Relaxed structures: TaVPt6

In TaVPt6, one V atom in 4 was replaced by Nb or Hf. All runs used one cell of 32 atoms, in which the atoms and the lattice relaxed.

TaVPt6 (P4/mmm), spin-polarized, relaxed in r2SCAN:
{"group": "P4/mmm", "cell": {"a": 3.948, "c": 7.866}, "sites": [["Pt", "1c", 0.5, 0.5, 0], ["Pt", "1d", 0.5, 0.5, 0.5], ["Pt", "4i", 0, 0.5, 0.2477], ["Ta", "1a", 0, 0, 0], ["V", "1b", 0, 0, 0.5]]}

TaVPt6 (P4/mmm), spin-polarized, relaxed in PBEsol:
{"group": "P4/mmm", "cell": {"a": 3.921, "c": 7.817}, "sites": [["Pt", "1c", 0.5, 0.5, 0], ["Pt", "1d", 0.5, 0.5, 0.5], ["Pt", "4i", 0, 0.5, 0.2497], ["Ta", "1a", 0, 0, 0], ["V", "1b", 0, 0, 0.5]]}

Nb substituting for V in TaVPt6 (P4/mmm), 1 in 4, spin-polarized, relaxed in r2SCAN:
{"group": "I4/mmm", "cell": {"a": 7.908, "c": 15.79}, "sites": [["Nb", "2a", 0, 0, 0], ["Pt", "8f", 0.25, 0.25, 0.25], ["Pt", "8h", 0.2485, 0.2485, 0], ["Pt", "16n", 0, 0.2485, 0.1262], ["Pt", "16n", 0, 0.2507, 0.3735], ["Ta", "4d", 0, 0.5, 0.25], ["Ta", "4e", 0, 0, 0.2517], ["V", "2b", 0, 0, 0.5], ["V", "4c", 0, 0.5, 0]]}

Nb substituting for V in TaVPt6 (P4/mmm), 1 in 4, spin-polarized, relaxed in PBEsol:
{"group": "I4/mmm", "cell": {"a": 7.861, "c": 15.683}, "sites": [["Nb", "2a", 0, 0, 0], ["Pt", "8f", 0.25, 0.25, 0.25], ["Pt", "8h", 0.2497, 0.2497, 0], ["Pt", "16n", 0, 0.2494, 0.1252], ["Pt", "16n", 0, 0.2506, 0.3741], ["Ta", "4d", 0, 0.5, 0.25], ["Ta", "4e", 0, 0, 0.2514], ["V", "2b", 0, 0, 0.5], ["V", "4c", 0, 0.5, 0]]}

Hf substituting for V in TaVPt6 (P4/mmm), 1 in 4, spin-polarized, relaxed in r2SCAN:
{"group": "I4/mmm", "cell": {"a": 7.92, "c": 15.796}, "sites": [["Hf", "2a", 0, 0, 0], ["Pt", "8f", 0.25, 0.25, 0.25], ["Pt", "8h", 0.2484, 0.2484, 0.5], ["Pt", "16n", 0, 0.2502, 0.3731], ["Pt", "16n", 0, 0.2508, 0.1268], ["Ta", "4d", 0, 0.5, 0.25], ["Ta", "4e", 0, 0, 0.2507], ["V", "2b", 0, 0, 0.5], ["V", "4c", 0, 0.5, 0]]}

Hf substituting for V in TaVPt6 (P4/mmm), 1 in 4, spin-polarized, relaxed in PBEsol:
{"group": "I4/mmm", "cell": {"a": 7.871, "c": 15.695}, "sites": [["Hf", "2a", 0, 0, 0], ["Pt", "8f", 0.25, 0.25, 0.25], ["Pt", "8h", 0.2474, 0.2474, 0.5], ["Pt", "16n", 0, 0.2503, 0.3737], ["Pt", "16n", 0, 0.2517, 0.1259], ["Ta", "4d", 0, 0.5, 0.25], ["Ta", "4e", 0, 0, 0.2506], ["V", "2b", 0, 0, 0.5], ["V", "4c", 0, 0.5, 0]]}
